Relaxed structures: CoPd3Si4

In CoPd3Si4, one Co atom in 4 was replaced by Al, Ni or Au. All runs used one cell of 32 atoms, in which the atoms and the lattice relaxed.

CoPd3Si4 (Pm), relaxed in r2SCAN+rVV10:
{"group": "Pm", "cell": {"a": 5.455, "b": 3.366, "c": 6.007, "beta": 90.32}, "sites": [["Co", "1a", 0.0052, 0, 0.8059], ["Pd", "1a", 0.5075, 0, 0.6916], ["Pd", "1b", 0.4996, 0.5, 0.3046], ["Pd", "1b", 0.9958, 0.5, 0.1885], ["Si", "1a", 0.166, 0, 0.4435], ["Si", "1a", 0.6878, 0, 0.0625], ["Si", "1b", 0.2983, 0.5, 0.9124], ["Si", "1b", 0.8399, 0.5, 0.5911]]}

Al substituting for Co in CoPd3Si4 (Pm), 1 in 4, relaxed in r2SCAN:
32
Lattice="-5.48 0 -6.0713 5.4922 0 -6.0825 5.4861 -6.8057 -0.0056" pbc="T T T"
Pd 2.748 -5.084 -10.309
Pd 2.74 -1.774 -10.258
Si 0.94 0 -9.567
Si 0.904 -3.455 -9.48
Si 4.629 -5.028 -8.722
Si -0.857 -1.778 -8.717
Si 4.604 -1.724 -8.527
Pd 2.8 -3.464 -7.963
Pd -2.669 0 -7.903
Pd 2.709 0 -7.892
Co 5.54 -3.482 -7.268
Co 0.054 -3.323 -7.262
Al 0.04 0 -7.174
Si 1.594 -5.105 -6.66
Si 7.28 -4.954 -6.523
Si 1.794 -1.852 -6.517
Si 3.837 -3.465 -5.713
Si -1.649 -3.341 -5.707
Si 3.772 0 -5.709
Si -1.947 0 -5.551
Pd -0.026 -5.08 -4.987
Pd 5.46 -1.725 -4.993
Pd 5.468 -5.256 -4.942
Pd -0.018 -1.55 -4.937
Pd 2.734 -5.031 -4.182
Pd 2.742 -1.722 -4.232
Si 0.898 -3.351 -3.403
Si 0.927 0 -3.317
Si 4.598 -5.082 -2.451
Pd 2.794 -3.342 -1.886
Co 0.001 0 -1.192
Si 1.588 -1.701 -0.583

Al substituting for Co in CoPd3Si4 (Pm), 1 in 4, relaxed in PBEsol:
32
Lattice="-5.4656 0 -6.0326 5.4797 0 -6.0455 5.4726 -6.7684 -0.0065" pbc="T T T"
Pd 2.733 -5.062 -10.238
Pd 2.725 -1.772 -10.179
Si 0.959 0 -9.53
Si 0.908 -3.44 -9.434
Si 4.611 -5.006 -8.667
Si -0.862 -1.762 -8.661
Si 4.582 -1.714 -8.461
Pd 2.804 -3.454 -7.922
Pd -2.638 0 -7.865
Pd 2.713 0 -7.855
Co 5.533 -3.474 -7.218
Co 0.06 -3.294 -7.212
Al 0.055 0 -7.118
Si 1.588 -5.078 -6.629
Si 7.267 -4.92 -6.488
Si 1.794 -1.849 -6.481
Si 3.829 -3.453 -5.671
Si -1.644 -3.315 -5.664
Si 3.762 0 -5.669
Si -1.953 0 -5.507
Pd -0.032 -5.049 -4.962
Pd 5.441 -1.72 -4.969
Pd 5.447 -5.237 -4.918
Pd -0.026 -1.531 -4.912
Pd 2.726 -1.707 -4.199
Pd 2.718 -4.996 -4.14
Si 0.901 -3.328 -3.395
Si 0.936 0 -3.297
Si 4.575 -5.054 -2.421
Pd 2.797 -3.315 -1.883
Co 0.007 0 -1.173
Si 1.581 -1.691 -0.59

Al substituting for Co in CoPd3Si4 (Pm), 1 in 4, relaxed in r2SCAN+rVV10:
32
Lattice="-5.4682 0 -6.0567 5.4809 0 -6.0685 5.4745 -6.7809 -0.0059" pbc="T T T"
Pd 2.74 -5.066 -10.282
Pd 2.73 -1.769 -10.231
Si 0.901 -3.444 -9.459
Si 0.938 0 -9.544
Si 4.62 -5.012 -8.703
Si -0.854 -1.769 -8.697
Si 4.594 -1.717 -8.507
Pd 2.797 -3.452 -7.948
Pd -2.658 0 -7.889
Pd 2.708 0 -7.879
Co 5.53 -3.472 -7.249
Co 0.056 -3.309 -7.243
Al 0.042 0 -7.154
Si 1.595 -5.086 -6.641
Si 7.267 -4.936 -6.508
Si 1.793 -1.845 -6.502
Si 3.827 -3.454 -5.7
Si -1.647 -3.327 -5.694
Si 3.763 0 -5.696
Si -1.946 0 -5.539
Pd -0.029 -5.061 -4.978
Pd 5.446 -1.72 -4.984
Pd 5.454 -5.24 -4.933
Pd -0.021 -1.541 -4.927
Pd 2.724 -5.012 -4.169
Pd 2.734 -1.715 -4.219
Si 0.895 -3.337 -3.397
Si 0.927 0 -3.308
Si 4.588 -5.064 -2.444
Pd 2.791 -3.329 -1.885
Co 0.004 0 -1.186
Si 1.589 -1.695 -0.579

Ni substituting for Co in CoPd3Si4 (Pm), 1 in 4, relaxed in r2SCAN:
32
Lattice="-5.4603 0 -6.0042 5.4911 0 -6.0322 5.4757 -6.7686 -0.014" pbc="T T T"
Pd 2.76 -5.064 -10.215
Pd 2.769 -1.715 -10.201
Si 0.929 -3.391 -9.377
Si 0.958 0 -9.403
Si 4.607 -5.072 -8.521
Si -0.868 -1.697 -8.507
Si 4.621 -1.7 -8.471
Pd 2.794 -3.397 -7.877
Pd -2.675 0 -7.864
Pd 2.788 0 -7.873
Co 5.523 -3.421 -7.207
Co 0.047 -3.348 -7.193
Ni 0.042 0 -7.183
Si 1.639 -5.079 -6.557
Si 7.155 -5.056 -6.548
Si 1.679 -1.713 -6.534
Si 3.799 -3.4 -5.655
Si 3.778 0 -5.652
Si -1.677 -3.369 -5.641
Si -1.74 0 -5.609
Pd -0.011 -5.068 -4.891
Pd 5.468 -5.118 -4.897
Pd -0.008 -1.651 -4.883
Pd 5.465 -1.701 -4.905
Pd 2.753 -5.053 -4.183
Pd 2.744 -1.705 -4.197
Si 0.913 -3.377 -3.359
Si 0.913 0 -3.33
Si 4.606 -5.069 -2.453
Pd 2.779 -3.371 -1.859
Co 0.025 0 -1.166
Si 1.624 -1.69 -0.538

Ni substituting for Co in CoPd3Si4 (Pm), 1 in 4, relaxed in PBEsol:
32
Lattice="-5.4444 0 -5.9689 5.4762 0 -5.9977 5.4603 -6.732 -0.0144" pbc="T T T"
Pd 2.743 -5.038 -10.147
Pd 2.752 -1.708 -10.132
Si 0.965 0 -9.359
Si 0.934 -3.374 -9.333
Si 4.59 -5.043 -8.464
Si -0.87 -1.689 -8.45
Si 4.6 -1.689 -8.416
Pd 2.798 -3.38 -7.84
Pd -2.652 0 -7.827
Pd 2.791 0 -7.837
Co 5.515 -3.399 -7.159
Co 0.054 -3.333 -7.145
Ni 0.052 0 -7.132
Si 1.635 -5.051 -6.525
Si 7.135 -5.027 -6.517
Si 1.674 -1.705 -6.502
Si -1.674 -3.351 -5.603
Si 3.787 -3.381 -5.617
Si -1.738 0 -5.571
Si 3.765 0 -5.614
Pd 5.445 -5.09 -4.874
Pd -0.018 -5.043 -4.867
Pd 5.442 -1.689 -4.882
Pd -0.015 -1.642 -4.86
Pd 2.727 -1.694 -4.163
Pd 2.736 -5.024 -4.149
Si 0.919 -3.358 -3.35
Si 0.922 0 -3.32
Si 4.584 -5.043 -2.433
Pd 2.782 -3.352 -1.857
Co 0.032 0 -1.153
Si 1.619 -1.681 -0.542

Ni substituting for Co in CoPd3Si4 (Pm), 1 in 4, relaxed in r2SCAN+rVV10:
32
Lattice="-5.4486 0 -5.9889 5.4791 0 -6.0166 5.4638 -6.7471 -0.0138" pbc="T T T"
Pd 2.75 -5.048 -10.186
Pd 2.759 -1.71 -10.172
Si 0.926 -3.381 -9.355
Si 0.955 0 -9.379
Si 4.598 -5.056 -8.498
Si -0.866 -1.691 -8.484
Si 4.611 -1.694 -8.449
Pd 2.791 -3.387 -7.86
Pd 2.785 0 -7.857
Pd -2.665 0 -7.847
Co 5.512 -3.409 -7.186
Co 0.048 -3.338 -7.172
Ni 0.044 0 -7.16
Si 1.638 -5.062 -6.539
Si 7.141 -5.04 -6.531
Si 1.677 -1.707 -6.517
Si -1.675 -3.359 -5.626
Si 3.789 -3.388 -5.64
Si -1.739 0 -5.595
Si 3.767 0 -5.637
Pd -0.013 -5.053 -4.881
Pd 5.454 -5.102 -4.886
Pd 5.451 -1.695 -4.895
Pd -0.01 -1.645 -4.872
Pd 2.744 -5.037 -4.169
Pd 2.735 -1.699 -4.183
Si 0.911 -3.366 -3.352
Si 0.912 0 -3.322
Si 4.596 -5.053 -2.447
Pd 2.776 -3.361 -1.857
Co 0.027 0 -1.16
Si 1.623 -1.685 -0.536

Au substituting for Co in CoPd3Si4 (Pm), 1 in 4, relaxed in r2SCAN:
32
Lattice="-5.4989 0 -6.0386 5.5215 0 -6.059 5.5102 -6.8425 -0.0102" pbc="T T T"
Pd 2.764 -5.106 -10.264
Pd 2.787 -1.783 -10.232
Si 1.086 0 -9.606
Si 0.927 -3.424 -9.419
Si 4.588 -5.013 -8.636
Si -0.923 -1.829 -8.626
Si 4.644 -1.714 -8.496
Pd 2.8 -3.449 -7.915
Pd -2.747 0 -7.909
Pd 2.811 0 -7.904
Co 0.046 -3.398 -7.231
Co 5.556 -3.444 -7.241
Au 0.023 0 -7.21
Si 1.622 -5.14 -6.617
Si 7.27 -5.035 -6.511
Si 1.76 -1.808 -6.501
Si -1.667 -3.403 -5.679
Si 3.844 -3.439 -5.689
Si 3.792 0 -5.669
Si -1.863 0 -5.545
Pd -0.009 -5.128 -4.924
Pd 5.502 -5.144 -4.883
Pd -0.008 -1.698 -4.873
Pd 5.501 -1.715 -4.934
Pd 2.776 -5.06 -4.184
Pd 2.753 -1.736 -4.215
Si 0.916 -3.419 -3.371
Si 0.894 0 -3.348
Si 4.632 -5.128 -2.448
Pd 2.789 -3.394 -1.867
Co 0.007 0 -1.168
Si 1.611 -1.702 -0.568

Au substituting for Co in CoPd3Si4 (Pm), 1 in 4, relaxed in PBEsol:
32
Lattice="-5.4798 0 -6.0008 5.5048 0 -6.0235 5.4923 -6.8103 -0.0113" pbc="T T T"
Pd 2.746 -5.086 -10.195
Pd 2.769 -1.782 -10.159
Si 1.087 0 -9.562
Si 0.932 -3.412 -9.373
Si 4.574 -4.998 -8.582
Si -0.919 -1.813 -8.571
Si 4.618 -1.706 -8.434
Pd 2.804 -3.436 -7.875
Pd -2.71 0 -7.869
Pd 2.807 0 -7.867
Co 0.055 -3.377 -7.181
Co 5.547 -3.433 -7.192
Au 0.038 0 -7.156
Si 1.619 -5.117 -6.585
Si 7.247 -5.007 -6.48
Si 1.754 -1.804 -6.469
Si -1.662 -3.385 -5.638
Si 3.83 -3.426 -5.649
Si 3.78 0 -5.631
Si -1.858 0 -5.5
Pd -0.016 -5.101 -4.902
Pd 5.475 -5.125 -4.859
Pd 5.476 -1.71 -4.913
Pd -0.017 -1.685 -4.848
Pd 2.734 -1.724 -4.183
Pd 2.757 -5.028 -4.147
Si 0.919 -3.398 -3.361
Si 0.905 0 -3.333
Si 4.605 -5.104 -2.421
Pd 2.792 -3.374 -1.863
Co 0.015 0 -1.154
Si 1.607 -1.694 -0.573

Au substituting for Co in CoPd3Si4 (Pm), 1 in 4, relaxed in r2SCAN+rVV10:
32
Lattice="-5.4873 0 -6.0211 5.5118 0 -6.0434 5.4995 -6.8203 -0.0111" pbc="T T T"
Pd 2.76 -5.092 -10.235
Pd 2.779 -1.778 -10.202
Si 1.08 0 -9.58
Si 0.926 -3.415 -9.395
Si 4.583 -5 -8.614
Si -0.917 -1.82 -8.603
Si 4.632 -1.709 -8.471
Pd 2.799 -3.439 -7.897
Pd -2.734 0 -7.891
Pd 2.807 0 -7.887
Co 0.049 -3.385 -7.209
Co 5.549 -3.435 -7.22
Au 0.027 0 -7.186
Si 1.625 -5.124 -6.597
Si 7.26 -5.018 -6.495
Si 1.76 -1.802 -6.484
Si -1.665 -3.391 -5.663
Si 3.835 -3.429 -5.674
Si 3.785 0 -5.656
Si -1.86 0 -5.528
Pd -0.01 -5.109 -4.914
Pd 5.49 -5.129 -4.873
Pd -0.01 -1.691 -4.862
Pd 5.489 -1.711 -4.925
Pd 2.767 -5.042 -4.17
Pd 2.748 -1.728 -4.203
Si 0.913 -3.405 -3.362
Si 0.893 0 -3.339
Si 4.62 -5.111 -2.439
Pd 2.787 -3.381 -1.865
Co 0.009 0 -1.162
Si 1.612 -1.696 -0.565
